Crystal record: Pb2SnGeAs4 (I-4)

This crystal was modelled from Cd2SnGeAs4 (I-4) by replacing Cd by Pb.

r2SCAN: meta-GGA DFT (our DFT code), gave the structure
HSE06: hybrid DFT (VASP), relaxed for itself
PBEsol: plane-wave DFT (our DFT code), relaxed for itself

Computing times, on virtual CPUs of a shared AMD EPYC server
Method | k-points | One run
r2SCAN (our DFT code) | 6×6×6 | 97 s on 1 CPU
r2SCAN (VASP) | 6×6×6 | not given
PBEsol (our DFT code) | 6×6×6 | 56 s on 1 CPU
r2SCAN+rVV10+SOC (our DFT code) | 6×6×6 | 8 min on 12 CPUs
TM (VASP) | 6×6×6 | not given
HSE06 (VASP) | 3×3×3 | not given
One run is the wall time to compute the 8-atom cell from scratch, at fixed geometry with those k-points, plus any analysis of its bands, orbitals and charges, which differs between methods. Semilocal runs correct the energies, forces and stresses of HSE06 (VASP) for a coarse k-mesh, and a single run's time leaves them out.

The cell's proportions changed by 62% as it relaxed. A machine-learned potential finds that this structure, once disturbed, distorts and gains at least 79 meV per atom. Spin-orbit coupling is left out of the properties listed below, though the crystal holds Pb. The HSE06 k-mesh is coarse, which can put its gap about 0.1 eV off.

The crystal is tetragonal (I-4). Its primitive cell in JSON:
{"lattice_angstrom": [[-3.5307, 3.5307, 4.572], [3.5307, -3.5307, 4.572], [3.5307, 3.5307, -4.572]], "species": ["Ge", "As", "As", "As", "As", "Pb", "Pb", "Sn"], "fractional": [[0.75, 0.25, 0.5], [0.4345, 0.8947, 0.0658], [0.1053, 0.1711, 0.5398], [0.8289, 0.3687, 0.9342], [0.6313, 0.5655, 0.4602], [0.0, 0.0, 0.0], [0.25, 0.75, 0.5], [0.5, 0.5, 0.0]]}

Sn has 4 As at 2.61 Å; Ge has 4 As at 2.43 Å.

Method | Band gap (eV) | Formation energy (eV/atom) | Volume per atom (Å³) | Highest TO phonon at Γ (cm⁻¹)
r2SCAN | 0.19 | 0.045 | 28.50 | 253
HSE06 | 0.28 | 0.075 | 28.40 | n/a
PBEsol | 0.00 | 0.122 | 26.89 | 253

At 0 K, r2SCAN finds no imaginary vibration at the zone centre, though PBEsol finds it unstable against strain. In r2SCAN it is unstable against its elements.